Relaxed structures: GaSe

Sheets with different numbers of layers were taken from layered GaSe, stacked as in the bulk. Each sheet stands free in vacuum, and its atoms and in-plane lattice relaxed.

GaSe (C2/m), relaxed in r2SCAN+D3(BJ) (VASP):
{"group": "C2/m", "cell": {"a": 16.58, "b": 3.757, "c": 9.806, "beta": 104.71}, "sites": [["Ga", "4i", 0.0666, 0, 0.0874], ["Ga", "4i", 0.1375, 0.5, 0.4245], ["Ga", "4i", 0.2461, 0.5, 0.3011], ["Se", "4i", 0.044, 0, 0.3294], ["Se", "4i", 0.1561, 0.5, 0.6799], ["Se", "4i", 0.1577, 0.5, 0.0581]]}

GaSe (C2/m), relaxed in rev-vdW-DF2 (Quantum ESPRESSO):
{"group": "C2/m", "cell": {"a": 16.505, "b": 3.796, "c": 9.802, "beta": 103.64}, "sites": [["Ga", "4i", 0.0667, 0, 0.0872], ["Ga", "4i", 0.1369, 0.5, 0.4259], ["Ga", "4i", 0.247, 0.5, 0.2993], ["Se", "4i", 0.0423, 0, 0.3317], ["Se", "4i", 0.1538, 0.5, 0.6833], ["Se", "4i", 0.1594, 0.5, 0.0551]]}

A sheet of GaSe (C2/m), 1 layer, relaxed in r2SCAN+D3(BJ) (VASP):
12
Lattice="11.213 -0.0095 0 -0.625 3.7009 0 0 0 18.2659" pbc="T T F"
Se 5.049 0.853 6.519
Se 1.399 2.139 7.296
Se 8.034 3.26 7.422
Ga 3.777 2.541 7.776
Ga 6.913 1.167 8.077
Ga 1.145 0.193 8.799
Ga 9.443 3.498 9.467
Ga 3.675 2.524 10.189
Ga 6.811 1.15 10.49
Se 2.554 0.431 10.844
Se 9.189 1.552 10.97
Se 5.539 2.839 11.747

A sheet of GaSe (C2/m), 1 layer, relaxed in rev-vdW-DF2 (Quantum ESPRESSO):
12
Lattice="11.2884 -0.0113 0 -0.6298 3.7291 0 0 0 18.2659" pbc="T T F"
Se 5.082 0.858 6.49
Se 1.4 2.154 7.268
Se 8.091 3.284 7.397
Ga 3.796 2.559 7.765
Ga 6.958 1.175 8.071
Ga 1.154 0.195 8.799
Ga 9.505 3.523 9.467
Ga 3.7 2.543 10.195
Ga 6.862 1.159 10.501
Se 2.567 0.434 10.869
Se 9.259 1.564 10.997
Se 5.577 2.86 11.776

A sheet of GaSe (C2/m), 2 layers, relaxed in r2SCAN+D3(BJ) (VASP):
24
Lattice="11.2443 -0.0057 0 -0.6255 3.7039 0 0 0 25.2652" pbc="T T F"
Se 5.057 0.854 6.461
Se 1.402 2.142 7.252
Se 8.055 3.265 7.358
Ga 3.785 2.544 7.72
Ga 6.93 1.17 8.01
Ga 1.149 0.194 8.754
Ga 9.467 3.504 9.402
Ga 3.693 2.528 10.132
Ga 6.826 1.153 10.422
Se 2.574 0.435 10.787
Se 9.202 1.554 10.901
Se 5.558 2.843 11.675
Se 0.492 1.988 13.59
Se 8.093 3.272 14.365
Se 4.102 0.693 14.478
Ga 10.469 3.673 14.843
Ga 2.358 2.303 15.133
Ga 7.828 1.322 15.864
Ga 5.527 0.933 16.512
Ga 10.365 3.655 17.255
Ga 2.266 2.287 17.546
Se 9.24 1.561 17.907
Se 4.649 2.69 18.014
Se 1.619 0.273 18.804

A sheet of GaSe (C2/m), 2 layers, relaxed in rev-vdW-DF2 (Quantum ESPRESSO):
24
Lattice="11.3306 -0.0078 0 -0.631 3.7363 0 0 0 25.2652" pbc="T T F"
Se 5.1 0.861 6.463
Se 1.409 2.159 7.246
Se 8.122 3.293 7.368
Ga 3.811 2.565 7.735
Ga 6.986 1.18 8.036
Ga 1.16 0.196 8.773
Ga 9.543 3.533 9.435
Ga 3.725 2.551 10.165
Ga 6.885 1.163 10.465
Se 2.592 0.438 10.835
Se 9.283 1.568 10.962
Se 5.602 2.868 11.737
Se 0.494 2.005 13.528
Se 8.144 3.297 14.304
Se 4.135 0.698 14.43
Ga 10.542 3.702 14.8
Ga 2.371 2.322 15.1
Ga 7.884 1.331 15.83
Ga 5.567 0.94 16.492
Ga 10.441 3.685 17.229
Ga 2.285 2.307 17.53
Se 9.304 1.571 17.897
Se 4.688 2.713 18.019
Se 1.627 0.275 18.803
